Relaxed structures: Au2PbSb2

In Au2PbSb2, every Sb atom was replaced by P or Bi. Each began in the structure of Au2PbSb2, and the atoms and the lattice relaxed within its symmetry.

Au2PbSb2 (Cmcm), unstable to distortion according to a learned potential, relaxed in PBE (VASP):
{"group": "Cmcm", "cell": {"a": 3.913, "b": 12.589, "c": 13.02}, "sites": [["Au", "4a", 0, 0, 0], ["Au", "4c", 0, 0.2547, 0.25], ["Pb", "4c", 0, 0.487, 0.25], ["Sb", "8f", 0, 0.1971, 0.0584]]}

Au2PbBi2 (Cmcm), held on the lattice of Au2PbSb2, relaxed in PBE (VASP):
{"group": "Cmcm", "cell": {"a": 3.913, "b": 12.593, "c": 13.019}, "sites": [["Au", "4a", 0, 0, 0], ["Au", "4c", 0, 0.3474, 0.25], ["Bi", "8f", 0, 0.2009, 0.0854], ["Pb", "4c", 0, 0.4347, 0.75]]}
